Orthorhombic Bi4O4TeS from first principles

This crystal was modelled from Bi2O2Te (I4/mmm) by replacing 50% of the Te by S in an ordered pattern.

The geometry is from HSE06 (our DFT code, 420 eV cutoff) under symmetry constraints. Values from r2SCAN (our DFT code) follow a separate relaxation.

Computing times, on virtual CPUs of a shared AMD EPYC server
Method | k-points | One run
HSE06 (our DFT code) | 6×5×6 | 60 s on 6 CPUs
r2SCAN (our DFT code) | 6×5×6 | 64 s on 1 CPU
LAK (VASP) | 6×5×6 | not given
OFR2 (VASP) | 6×5×6 | not given
One run is the wall time to compute the 10-atom cell from scratch, at fixed geometry with those k-points, plus any analysis of its bands, orbitals and charges, which differs between methods.

Spin-orbit coupling is left out of the properties listed below, though the crystal holds Bi and Te. The formation energy's elemental references include the S8 molecule.

Band gap (eV): HSE06 gives 0.87, r2SCAN gives 0.61
Formation energy (eV/atom): HSE06 gives −0.830, r2SCAN gives −0.979
Volume per atom (Å³): HSE06 gives 18.90, r2SCAN gives 19.15

In HSE06 the gap is indirect. LDA in the program VASP disagrees on the band gap, giving 0.21 eV. All-electron PBEsol in the program FLEUR disagrees on the band gap, giving 0.22 eV.

At 0 K, HSE06 finds it unstable, with imaginary vibration at the zone centre (down to 59i cm⁻¹), though LDA in the program VASP finds no imaginary vibration at the zone centre.

The crystal is orthorhombic (Cmmm). Its primitive cell in JSON:
{"lattice_angstrom": [[3.9019, 3.9019, 0.0], [3.9028, -3.9028, 0.0], [-1.951, -1.951, -6.2058]], "species": ["O", "O", "O", "O", "S", "Te", "Bi", "Bi", "Bi", "Bi"], "fractional": [[0.0, 0.7509, 0.5], [0.5, 0.2491, 0.5], [0.5, 0.7509, 0.5], [0.0, 0.2491, 0.5], [0.0, 0.0, 0.0], [0.5, 0.5, 0.0], [0.1497, 0.5, 0.2994], [0.6499, 0.0, 0.2998], [0.3501, 0.0, 0.7002], [0.8503, 0.5, 0.7006]]}